RuFeCTe (Pmn21)

RuFeCTe was derived from RuFeCS (Pmn21; itself made from FeP by substitution) by replacing S by Te.

Structure relaxed by PBEsol in a DFT program. Also run on that structure: the hybrid HSE06.

Computing times, on virtual CPUs of a shared Intel Xeon (Granite Rapids) server
Method | k-points | One run
PBEsol | 13×7×7 | 2.1 min on 8 CPUs
HSE06 | 7×4×4 | 3.8 min on 8 CPUs
One run is the wall time to compute the 8-atom cell from scratch, at fixed geometry with those k-points, plus any analysis of its bands, orbitals and charges, which differs between methods.

A machine-learned potential finds that this structure, once disturbed, distorts and gains at least 22 meV per atom. The density of states is a broadened average over interpolated bands, and can be 20% or more from the value at the Fermi level itself. The formation energy's elemental references include diamond-cubic C. Bulk RuFeCTe was computed with parallel spins. At its relaxed geometry under PBEsol, the lower of two antiparallel starts ends about 40 meV per magnetic atom lower, so the moment, gap and stability given are not the ground state's.

The crystal is orthorhombic (Pmn21). Its primitive cell in extended XYZ format, in Å:
8
Lattice="3.225 0 0 0 6.3806 0 0 0 5.6998" pbc="T T T"
C 1.612 6.195 5.699
C 0 0.186 2.85
Te 0 2.577 0.31
Te 1.612 3.803 3.16
Fe 0 1.887 3.548
Fe 1.612 4.494 0.698
Ru 1.612 0.554 1.843
Ru 0 5.827 4.692

Property | Method and value
Formation energy (eV/atom) | PBEsol gives 0.426
Spin moment per atom (μB) | PBEsol gives 0.32, HSE06 gives 0.59
Volume per atom (Å³) | PBEsol gives 14.66
Density of states at E_F (states/eV per atom) | PBEsol gives 0.91

It has no band gap in PBEsol, and the states at the Fermi level are mainly Fe d and Ru d. The machine-learned potential MACE-MPA-0 has no result, as it relaxes the parent to another structure.

In PBEsol it is unstable against its elements.